AgNi2Sn4 (R-3m)

This crystal was built from AuCu2Sn4 (R-3m) by replacing Au by Ag, then replacing Cu by Ni.

How was it computed?
Structure relaxed by r2SCAN in the program VASP. Relaxed separately: PBEsol (GPAW) and the machine-learned potential PET-OMat-S.

Computing times, on virtual CPUs of a shared Intel Xeon server
Method | k-points | One run
r2SCAN (VASP) | 9×9×9 | not given
PBEsol (GPAW) | 9×9×9 | 23 min on 8 CPUs
MS1 (VASP) | 9×9×9 | not given
HSE06 (VASP) | 8×8×8 | not given
PET-OMat-S | n/a | under 1 s on 1 CPU
PBEsol+DMFT (w2dynamics) | 10×10×10 | not given
One run is the wall time to compute the 7-atom cell from scratch, at fixed geometry with those k-points, plus any analysis of its bands, orbitals and charges, which differs between methods. HSE06 (VASP) takes its exact exchange from every second k-point along each axis. DMFT's k-points and times are for primitive cells, which can have fewer atoms, and one run covers its bands and all the iterations of its loop.

In a related crystal, the density of states at E_F still moved on a denser k-mesh. The properties listed below are for a state with no moment on Ni. The density of states is a broadened average over interpolated bands, and can be 20% or more from the value at the Fermi level itself.

Where are the atoms?
data_AgNi2Sn4
_symmetry_space_group_name_H-M 'R-3m'
_symmetry_Int_Tables_number 166
_cell_length_a 4.237
_cell_length_b 4.237
_cell_length_c 26.839
_cell_angle_alpha 90
_cell_angle_beta 90
_cell_angle_gamma 120
loop_
_atom_site_label
_atom_site_fract_x
_atom_site_fract_y
_atom_site_fract_z
Ni1 0 0 0.1003
Sn1 0 0 0.2008
Sn2 0 0 0.3915
Ag1 0 0 0

What does the calculation predict?
Property | r2SCAN | PBEsol | PET-OMat-S
Formation energy (eV/atom) | −0.116 | −0.212 | −0.158
Volume per atom (Å³) | 19.87 | 19.41 | 20.51
Bulk modulus (GPa) | n/a | n/a | 74
Density of states at E_F (states/eV per atom) | 0.32 | 0.35 | n/a

It has no band gap in r2SCAN, and the states at the Fermi level are mainly Ni d and Sn p. It has none in HSE06 either. Dynamical mean-field theory (PBEsol+DMFT in w2dynamics; U = 8.5 eV and J = 0.93 eV on Ni d) describes the paramagnet at 600 K. Such results depend on U and J. The paramagnet is a Fermi liquid. It has a mass enhancement of 1.1 and no large unscreened d moment.

What is known of its stability?
At 0 K, PET-OMat-S finds no imaginary vibration in a supercell of 28 atoms.